Relaxed structures: ScAlO3

Films of ScAlO3 with (010) faces were cut to different thicknesses. Each has the bulk's composition, and bare surfaces. Indices refer to the conventional cell of the ordered crystal (P21/m). The in-plane lattice was held at the bulk's, and all atoms relaxed.

ScAlO3 (P21/m), relaxed in r2SCAN+rVV10:
{"group": "P2_1/m", "cell": {"a": 5.144, "b": 3.23, "c": 7.421, "beta": 107.39}, "sites": [["Al", "2e", 0.4753, 0.75, 0.8348], ["O", "2e", 0.1953, 0.75, 0.6118], ["O", "2e", 0.2335, 0.25, 0.2417], ["O", "2e", 0.3487, 0.25, 0.8939], ["Sc", "2e", 0.0474, 0.75, 0.3255]]}

The (010) surface of ScAlO3 (P21/m), 6.5 Å film, relaxed in HSE06:
20
Lattice="7.4274 -0.0028 0 -1.5401 4.9201 0 0 0 17.8386" pbc="T T F"
O 4.209 1.059 6.439
O -0.25 3.094 6.411
Sc 2.428 0.114 6.636
Al 5.43 2.418 6.653
O 4.55 3.852 6.686
O 1.462 1.102 8.019
Al 0.401 2.517 8.009
O 1.667 3.922 8.017
Sc 3.595 4.729 8.024
O 6.071 1.707 8.197
O -0.184 3.21 9.641
Sc 2.293 0.188 9.815
O 4.22 0.995 9.821
Al 5.486 2.4 9.829
O 4.425 3.815 9.82
O 1.337 1.065 11.152
Al 0.458 2.499 11.185
Sc 3.459 4.804 11.202
O 6.137 1.824 11.427
O 1.678 3.858 11.4

The (010) surface of ScAlO3 (P21/m), 6.5 Å film, relaxed in PBEsol:
20
Lattice="7.4381 0 0 -1.5405 4.9197 0 0 0 17.8386" pbc="T T F"
O -0.249 3.101 6.411
O 4.206 1.058 6.451
Sc 2.436 0.109 6.644
Al 5.439 2.42 6.655
O 4.548 3.861 6.677
O 1.473 1.094 8.028
Al 0.406 2.515 8.011
O 1.681 3.916 8.02
Sc 3.597 4.727 8.026
O 6.088 1.696 8.2
O -0.19 3.224 9.639
Sc 2.3 0.192 9.813
O 4.217 1.004 9.818
Al 5.492 2.405 9.828
O 4.424 3.825 9.81
O 1.349 1.058 11.161
Al 0.459 2.5 11.184
Sc 3.461 4.811 11.195
O 6.147 1.818 11.427
O 1.691 3.861 11.388

The (010) surface of ScAlO3 (P21/m), 6.5 Å film, relaxed in r2SCAN:
20
Lattice="7.4341 -0.0009 0 -1.5402 4.9219 0 0 0 17.8386" pbc="T T F"
O 4.21 1.069 6.439
O -0.249 3.088 6.407
Sc 2.428 0.112 6.629
Al 5.438 2.422 6.651
O 4.563 3.866 6.681
O 1.46 1.096 8.023
Al 0.402 2.516 8.008
O 1.673 3.916 8.012
Sc 3.598 4.733 8.025
O 6.075 1.711 8.198
O -0.181 3.21 9.64
Sc 2.296 0.188 9.814
O 4.221 1.005 9.827
Al 5.492 2.405 9.83
O 4.434 3.825 9.815
O 1.33 1.055 11.158
Al 0.456 2.499 11.188
Sc 3.465 4.809 11.21
O 6.143 1.833 11.432
O 1.684 3.852 11.4

The (010) surface of ScAlO3 (P21/m), 6.5 Å film, relaxed in r2SCAN+rVV10:
20
Lattice="7.4214 -0.0003 0 -1.5372 4.909 0 0 0 17.8386" pbc="T T F"
O 4.198 1.07 6.442
O -0.243 3.077 6.406
Sc 2.422 0.107 6.629
Al 5.429 2.418 6.649
O 4.564 3.867 6.678
O 1.455 1.085 8.028
Al 0.402 2.506 8.011
O 1.674 3.901 8.015
Sc 3.592 4.722 8.027
O 6.065 1.708 8.198
O -0.181 3.2 9.641
Sc 2.292 0.187 9.812
O 4.211 1.008 9.823
Al 5.483 2.403 9.827
O 4.429 3.823 9.81
O 1.32 1.041 11.16
Al 0.455 2.491 11.189
Sc 3.463 4.802 11.209
O 6.127 1.831 11.432
O 1.687 3.839 11.396

The (010) surface of ScAlO3 (P21/m), 8.1 Å film, relaxed in HSE06:
25
Lattice="7.4274 -0.0028 0 -1.5401 4.9201 0 0 0 19.4515" pbc="T T F"
O 4.183 1.065 6.414
O -0.246 3.122 6.422
Sc 2.426 0.129 6.626
Al 5.415 2.423 6.624
O 4.52 3.849 6.655
Al 0.381 2.531 8.041
O 1.628 3.947 8.049
O 1.456 1.115 8.053
Sc 3.601 4.709 8.056
O 6.089 1.704 8.154
Sc 2.348 0.201 9.726
O 4.174 0.978 9.726
Al 5.412 2.346 9.726
O -0.141 3.159 9.726
O 4.447 3.799 9.726
O 6.089 1.704 11.298
O 1.456 1.115 11.399
Al 0.381 2.531 11.41
O 1.628 3.947 11.402
Sc 3.601 4.709 11.395
Sc 2.426 0.129 12.826
Al 5.415 2.423 12.827
O 4.52 3.849 12.796
O 4.183 1.065 13.037
O -0.246 3.122 13.029

The (010) surface of ScAlO3 (P21/m), 8.1 Å film, relaxed in PBEsol:
25
Lattice="7.4381 0 0 -1.5405 4.9197 0 0 0 19.4515" pbc="T T F"
O 4.181 1.065 6.425
O -0.247 3.133 6.425
Sc 2.434 0.127 6.635
Al 5.423 2.426 6.627
O 4.515 3.857 6.65
Al 0.386 2.531 8.043
O 1.468 1.11 8.06
O 1.641 3.944 8.057
Sc 3.603 4.708 8.06
O 6.106 1.69 8.155
Sc 2.358 0.207 9.726
O 4.174 0.984 9.726
Al 5.423 2.35 9.726
O -0.147 3.167 9.726
O 4.448 3.808 9.726
O 6.106 1.69 11.297
O 1.468 1.11 11.392
Al 0.386 2.531 11.408
O 1.641 3.944 11.395
Sc 3.603 4.708 11.391
Sc 2.434 0.127 12.817
Al 5.423 2.426 12.825
O 4.515 3.857 12.802
O 4.181 1.065 13.026
O -0.247 3.133 13.027

The (010) surface of ScAlO3 (P21/m), 8.1 Å film, relaxed in r2SCAN:
25
Lattice="7.4341 -0.0009 0 -1.5402 4.9219 0 0 0 19.4515" pbc="T T F"
O 4.185 1.073 6.413
O -0.246 3.117 6.417
Sc 2.426 0.128 6.618
Al 5.424 2.426 6.621
O 4.532 3.859 6.649
Al 0.382 2.531 8.04
O 1.634 3.941 8.044
O 1.452 1.11 8.053
Sc 3.603 4.712 8.054
O 6.094 1.707 8.154
Sc 2.348 0.203 9.726
O 4.17 0.988 9.726
Al 5.419 2.349 9.726
O -0.139 3.159 9.726
O 4.456 3.808 9.726
O 6.094 1.707 11.298
O 1.452 1.11 11.398
Al 0.382 2.531 11.411
O 1.634 3.941 11.407
Sc 3.603 4.712 11.398
Sc 2.426 0.128 12.834
Al 5.424 2.426 12.831
O 4.532 3.859 12.803
O 4.185 1.073 13.038
O -0.246 3.117 13.034

The (010) surface of ScAlO3 (P21/m), 8.1 Å film, relaxed in r2SCAN+rVV10:
25
Lattice="7.4214 -0.0003 0 -1.5372 4.909 0 0 0 19.4515" pbc="T T F"
O 4.174 1.073 6.418
O -0.24 3.107 6.417
Sc 2.418 0.123 6.619
Al 5.415 2.422 6.62
O 4.531 3.86 6.648
Al 0.381 2.521 8.042
O 1.634 3.926 8.048
O 1.446 1.099 8.057
Sc 3.596 4.702 8.057
O 6.084 1.704 8.154
Sc 2.343 0.2 9.726
O 4.161 0.99 9.726
Al 5.412 2.347 9.726
O -0.141 3.151 9.726
O 4.451 3.805 9.726
O 6.084 1.704 11.297
O 1.446 1.099 11.394
Al 0.381 2.521 11.409
O 1.634 3.926 11.404
Sc 3.596 4.702 11.395
Sc 2.418 0.123 12.832
Al 5.415 2.422 12.831
O 4.531 3.86 12.803
O 4.174 1.073 13.033
O -0.24 3.107 13.035

The (010) surface of ScAlO3 (P21/m), 9.7 Å film, relaxed in HSE06:
30
Lattice="7.4274 -0.0028 0 -1.5401 4.9201 0 0 0 21.0643" pbc="T T F"
O 4.202 1.047 6.421
O -0.243 3.11 6.414
Sc 2.43 0.12 6.631
Al 5.428 2.406 6.629
O 4.532 3.829 6.666
O 1.469 1.114 8.038
Al 0.392 2.524 8.024
O 1.641 3.937 8.043
Sc 3.604 4.703 8.041
O 6.098 1.686 8.158
O -0.179 3.168 9.689
Sc 2.351 0.206 9.763
O 4.223 0.968 9.753
Al 5.453 2.348 9.754
O 4.458 3.79 9.76
O 1.429 1.128 11.304
Al 0.435 2.569 11.311
O 1.664 3.95 11.311
Sc 3.537 4.711 11.302
O 6.067 1.75 11.376
O -0.21 3.231 12.907
Sc 2.284 0.214 13.023
O 4.246 0.981 13.021
Al 5.495 2.394 13.04
O 4.419 3.803 13.026
O 1.356 1.088 14.399
Al 0.459 2.511 14.436
Sc 3.457 4.797 14.433
O 1.685 3.871 14.643
O 6.13 1.807 14.65

The (010) surface of ScAlO3 (P21/m), 9.7 Å film, relaxed in PBEsol:
30
Lattice="7.4381 0 0 -1.5405 4.9197 0 0 0 21.0643" pbc="T T F"
O 4.201 1.044 6.435
O -0.242 3.118 6.418
Sc 2.438 0.115 6.642
Al 5.438 2.406 6.634
O 4.529 3.835 6.661
O 1.481 1.107 8.048
Al 0.398 2.521 8.029
Sc 3.607 4.7 8.047
O 1.656 3.931 8.052
O 6.115 1.671 8.162
O -0.185 3.179 9.688
Sc 2.361 0.208 9.766
O 4.222 0.973 9.757
Al 5.461 2.351 9.754
O 4.459 3.797 9.76
O 1.439 1.123 11.305
Al 0.437 2.569 11.31
O 1.676 3.947 11.307
Sc 3.537 4.712 11.298
O 6.082 1.741 11.376
O -0.218 3.249 12.902
Sc 2.291 0.219 13.018
O 4.242 0.989 13.013
Al 5.5 2.398 13.036
O 4.417 3.813 13.016
O 1.369 1.084 14.403
Al 0.459 2.513 14.43
Sc 3.459 4.804 14.422
O 6.14 1.802 14.646
O 1.697 3.875 14.629

The (010) surface of ScAlO3 (P21/m), 9.7 Å film, relaxed in r2SCAN:
30
Lattice="7.4341 -0.0009 0 -1.5402 4.9219 0 0 0 21.0643" pbc="T T F"
O 4.204 1.055 6.42
O -0.243 3.105 6.409
Sc 2.43 0.118 6.623
Al 5.437 2.409 6.625
O 4.543 3.84 6.657
O 1.465 1.109 8.039
Al 0.393 2.523 8.023
O 1.647 3.93 8.038
Sc 3.607 4.706 8.038
O 6.103 1.689 8.158
O -0.179 3.169 9.688
Sc 2.353 0.207 9.762
O 4.221 0.979 9.754
Al 5.459 2.351 9.754
O 4.469 3.798 9.757
O 1.425 1.123 11.307
Al 0.434 2.57 11.311
O 1.673 3.942 11.311
Sc 3.541 4.714 11.302
O 6.072 1.752 11.376
O -0.209 3.232 12.907
Sc 2.287 0.215 13.026
O 4.247 0.991 13.026
Al 5.501 2.398 13.041
O 4.429 3.812 13.025
O 1.351 1.081 14.407
Al 0.457 2.512 14.439
Sc 3.464 4.803 14.442
O 1.69 3.866 14.645
O 6.136 1.816 14.655

The (010) surface of ScAlO3 (P21/m), 9.7 Å film, relaxed in r2SCAN+rVV10:
30
Lattice="7.4214 -0.0003 0 -1.5372 4.909 0 0 0 21.0643" pbc="T T F"
O 4.193 1.055 6.426
O -0.236 3.094 6.41
Sc 2.423 0.113 6.625
Al 5.429 2.404 6.626
O 4.544 3.841 6.658
O 1.46 1.098 8.045
Al 0.393 2.513 8.028
O 1.648 3.915 8.043
Sc 3.601 4.695 8.043
O 6.093 1.685 8.159
O -0.179 3.161 9.69
Sc 2.348 0.204 9.762
O 4.21 0.981 9.753
Al 5.451 2.348 9.753
O 4.466 3.796 9.757
O 1.419 1.113 11.307
Al 0.433 2.561 11.311
O 1.674 3.928 11.311
Sc 3.536 4.704 11.302
O 6.063 1.747 11.375
O -0.209 3.224 12.905
Sc 2.283 0.214 13.021
O 4.236 0.994 13.021
Al 5.491 2.395 13.037
O 4.424 3.811 13.019
O 1.341 1.068 14.406
Al 0.455 2.505 14.438
Sc 3.461 4.796 14.439
O 1.691 3.854 14.639
O 6.12 1.814 14.654

The (010) surface of ScAlO3 (P21/m), 11.3 Å film, relaxed in HSE06:
35
Lattice="7.4274 -0.0028 0 -1.5401 4.9201 0 0 0 22.6772" pbc="T T F"
O 4.193 1.057 6.413
O -0.248 3.122 6.412
Sc 2.427 0.132 6.625
Al 5.421 2.415 6.622
O 4.523 3.838 6.66
O 1.463 1.126 8.04
Al 0.384 2.535 8.024
O 1.632 3.949 8.044
Sc 3.601 4.706 8.047
O 6.093 1.693 8.15
Sc 2.346 0.214 9.744
O 4.208 0.97 9.742
Al 5.437 2.349 9.736
O -0.176 3.177 9.691
O 4.445 3.789 9.746
O 1.426 1.135 11.339
O 6.092 1.742 11.339
Al 0.41 2.57 11.339
O 1.621 3.964 11.339
Sc 3.536 4.702 11.339
Sc 2.346 0.214 12.933
O 4.208 0.97 12.935
Al 5.437 2.349 12.941
O 4.445 3.789 12.931
O -0.176 3.177 12.986
O 6.093 1.693 14.528
O 1.463 1.126 14.637
O 1.632 3.949 14.633
Sc 3.601 4.706 14.63
Al 0.384 2.535 14.653
O 4.523 3.838 16.017
Sc 2.427 0.132 16.052
Al 5.421 2.415 16.055
O 4.193 1.057 16.264
O -0.248 3.122 16.265

The (010) surface of ScAlO3 (P21/m), 11.3 Å film, relaxed in PBEsol:
35
Lattice="7.4381 0 0 -1.5405 4.9197 0 0 0 22.6772" pbc="T T F"
O 4.191 1.056 6.429
O -0.248 3.132 6.418
Sc 2.435 0.129 6.638
Al 5.43 2.417 6.629
O 4.519 3.846 6.657
Al 0.389 2.535 8.03
O 1.475 1.121 8.052
O 1.645 3.946 8.055
Sc 3.604 4.704 8.055
O 6.111 1.68 8.156
Sc 2.355 0.219 9.749
O 4.206 0.976 9.747
Al 5.445 2.353 9.738
O -0.182 3.189 9.694
O 4.445 3.797 9.748
O 1.436 1.131 11.339
O 6.108 1.731 11.339
Al 0.413 2.57 11.339
O 1.634 3.962 11.339
Sc 3.537 4.704 11.339
Sc 2.355 0.219 12.928
O 4.206 0.976 12.93
Al 5.445 2.353 12.939
O 4.445 3.797 12.929
O -0.182 3.189 12.983
O 6.111 1.68 14.521
O 1.475 1.121 14.626
Al 0.389 2.535 14.647
O 1.645 3.946 14.622
Sc 3.604 4.704 14.622
Sc 2.435 0.129 16.039
Al 5.43 2.417 16.048
O 4.519 3.846 16.02
O 4.191 1.056 16.249
O -0.248 3.132 16.259

The (010) surface of ScAlO3 (P21/m), 11.3 Å film, relaxed in r2SCAN:
35
Lattice="7.4341 -0.0009 0 -1.5402 4.9219 0 0 0 22.6772" pbc="T T F"
O 4.195 1.065 6.411
O -0.247 3.117 6.406
Sc 2.427 0.13 6.616
Al 5.43 2.418 6.618
O 4.534 3.849 6.651
O 1.46 1.121 8.04
Al 0.384 2.535 8.023
O 1.637 3.944 8.038
Sc 3.604 4.709 8.044
O 6.099 1.696 8.149
Sc 2.347 0.216 9.743
O 4.205 0.98 9.742
Al 5.444 2.352 9.736
O -0.176 3.178 9.69
O 4.456 3.797 9.743
O 1.421 1.131 11.339
O 6.098 1.744 11.339
Al 0.409 2.571 11.339
O 1.63 3.957 11.339
Sc 3.54 4.705 11.339
Sc 2.347 0.216 12.934
O 4.205 0.98 12.936
Al 5.444 2.352 12.942
O 4.456 3.797 12.934
O -0.176 3.178 12.987
O 6.099 1.696 14.528
O 1.46 1.121 14.638
O 1.637 3.944 14.639
Sc 3.604 4.709 14.633
Al 0.384 2.535 14.654
O 4.534 3.849 16.026
Sc 2.427 0.13 16.061
Al 5.43 2.418 16.059
O 4.195 1.065 16.266
O -0.247 3.117 16.271

The (010) surface of ScAlO3 (P21/m), 11.3 Å film, relaxed in r2SCAN+rVV10:
35
Lattice="7.4214 -0.0003 0 -1.5372 4.909 0 0 0 22.6772" pbc="T T F"
O 4.184 1.065 6.418
O -0.242 3.107 6.409
Sc 2.42 0.125 6.62
Al 5.421 2.413 6.62
O 4.534 3.849 6.653
O 1.454 1.11 8.047
Al 0.384 2.526 8.028
O 1.638 3.928 8.045
Sc 3.598 4.698 8.049
O 6.089 1.693 8.152
Sc 2.341 0.214 9.745
O 4.195 0.983 9.743
Al 5.436 2.349 9.737
O -0.177 3.171 9.693
O 4.451 3.795 9.745
O 1.413 1.12 11.339
O 6.088 1.738 11.339
Al 0.408 2.562 11.339
O 1.632 3.941 11.339
Sc 3.535 4.696 11.339
Sc 2.341 0.214 12.933
O 4.195 0.983 12.934
Al 5.436 2.349 12.94
O 4.451 3.795 12.932
O -0.177 3.171 12.984
O 6.089 1.693 14.525
O 1.454 1.11 14.63
Al 0.384 2.526 14.649
O 1.638 3.928 14.632
Sc 3.598 4.698 14.628
O 4.534 3.849 16.024
Sc 2.42 0.125 16.057
Al 5.421 2.413 16.057
O 4.184 1.065 16.259
O -0.242 3.107 16.268
